Relaxed structures: GeSi2O6

In GeSi2O6, one Ge atom in 4 was replaced by Al or In. All runs used one cell of 36 atoms, in which the atoms and the lattice relaxed.

In substituting for Ge in GeSi2O6 (C2), 1 in 4, spin-polarized, relaxed in PBEsol (VASP):
36
Lattice="0.0215 4.9184 5.5617 0.0215 -4.9184 5.5617 8.9152 0 0.0329" pbc="T T T"
O 5.151 -0.903 1.534
Si 6.654 -1.285 1.948
Si 1.902 1.112 1.934
O 1.851 -0.409 2.51
O 6.382 2.064 2.473
O 7.149 -0.358 3.2
O 2.25 2.065 3.21
Si 2.371 -1.358 3.737
Si 6.862 1.153 3.742
O 8.504 -3.394 4.252
O 3.807 -0.858 4.316
O 8.26 1.715 4.354
O 5.952 -3.554 4.825
O 5.703 1.171 4.889
O 1.242 3.789 4.903
O 1.286 -1.319 4.959
In 4.479 -4.697 5.578
Ge 0.022 -2.353 5.562
Ge 4.479 0.138 5.578
Ge 0.022 2.731 5.562
O 7.672 -1.319 6.197
O 3.006 -3.554 6.332
O 3.256 1.171 6.268
O 7.716 3.789 6.253
O 5.151 -0.858 6.84
O 0.698 1.715 6.802
O 0.454 -3.394 6.904
Si 6.587 -1.358 7.42
Si 2.096 1.153 7.415
O 6.708 2.065 7.947
O 1.809 -0.358 7.956
O 7.107 -0.409 8.646
O 2.576 2.064 8.683
Si 2.304 -1.285 9.208
Si 7.056 1.112 9.222
O 3.808 -0.903 9.622
